Computed properties of V2O2ClBr (Pmm2)

The starting structure is that of VOCl (Pmmn), with half of the Cl replaced by Br in one ordered arrangement.

How was it computed?
Structure relaxed by PBE+D3(BJ) in the program VASP. Also run on that structure: LDA+U (GPAW; U = 3.25 eV on V 3d).

Computing times, on virtual CPUs of a shared server
Method | k-points | One run
PBE+D3(BJ) (VASP) | 10×9×4 | not given
LDA+U (GPAW) | 10×9×4 | 4.3 min on 6 CPUs
One run is the wall time to compute the 6-atom cell from scratch, at fixed geometry with those k-points, plus any analysis of its bands, orbitals and charges, which differs between methods.

The density of states is a broadened average over interpolated bands, and can be 20% or more from the value at the Fermi level itself. The formation energy's elemental references include the Br2 molecule. Bulk V2O2ClBr was computed with parallel spins. At its relaxed geometry under PBE+D3(BJ), the lower of two antiparallel starts ends about 20 meV per magnetic atom higher, and no other order was tried.

Where are the atoms?
The crystal is orthorhombic (Pmm2). Its primitive cell in fractional coordinates:
a, b, c = 3.369, 3.757, 8.016 Å; α, β, γ = 90°, 90°, 90°
O 0 0 0.9553
O 0.5 0.5 0.0507
Cl 0 0 0.3227
V 0.5 0 0.116
V 0 0.5 0.8923
Br 0.5 0.5 0.6631

What does the calculation predict?
Property | Method and value
Band gap (eV) | PBE+D3(BJ) gives 0.00, LDA+U gives 1.53
Formation energy (eV/atom) | PBE+D3(BJ) gives −1.756
Spin moment per atom (μB) | PBE+D3(BJ) gives 0.67, LDA+U gives 0.67
Volume per atom (Å³) | PBE+D3(BJ) gives 16.91
Density of states at E_F (states/eV per atom) | PBE+D3(BJ) gives 0.81

It has no band gap in PBE+D3(BJ), and the states at the Fermi level are mainly V d.